Relaxed structures: Mg4SiGe

The amount of Li in strained Mg4SiGe was varied, by putting it in place of one Mg atom (next to 1 Ge and 3 Si) in cells of 24 and 6 atoms. In each cell the atoms and the lattice normal to the strained plane relaxed.

Mg4SiGe (R-3m), under +1.6% of biaxial strain in the (0001) plane ({111} on the underlying cubic axes), relaxed in PBE (VASP):
{"group": "R-3m", "cell": {"a": 4.59, "c": 21.962}, "sites": [["Ge", "3b", 0, 0, 0.5], ["Mg", "6c", 0, 0, 0.1248], ["Mg", "6c", 0, 0, 0.3742], ["Si", "3a", 0, 0, 0]]}

Li substituting for Mg (next to 1 Ge and 3 Si) in Mg4SiGe (R-3m), under +1.6% of biaxial strain in the (0001) plane ({111} on the underlying cubic axes), 6.25% Li, relaxed in PBE (VASP):
{"group": "R3m", "cell": {"a": 9.179, "c": 21.825}, "sites": [["Ge", "3a", 0, 0, 0.5004], ["Ge", "9b", 0.1669, 0.3338, 0.8331], ["Li", "3a", 0, 0, 0.6269], ["Mg", "3a", 0, 0, 0.125], ["Mg", "3a", 0, 0, 0.3733], ["Mg", "3a", 0, 0, 0.8747], ["Mg", "9b", 0.0024, 0.5012, 0.125], ["Mg", "9b", 0.0075, 0.5037, 0.3716], ["Mg", "9b", 0.1679, 0.3357, 0.9605], ["Mg", "9b", 0.1693, 0.3386, 0.2094], ["Si", "3a", 0, 0, 0], ["Si", "9b", 0.002, 0.501, 0.0002]]}

Li substituting for Mg (next to 1 Ge and 3 Si) in Mg4SiGe (R-3m), under +1.6% of biaxial strain in the (0001) plane ({111} on the underlying cubic axes), 25% Li, relaxed in PBE (VASP):
6
Lattice="-4.5896 0 0 -2.2948 -3.9747 0 2.2948 1.3249 7.2471" pbc="T T T"
Li -2.295 -1.325 0.848
Mg 0 0 2.641
Ge -2.295 -1.325 3.623
Mg -4.59 -2.65 4.55
Mg -2.295 -1.325 6.474
Si -4.59 -2.65 7.229
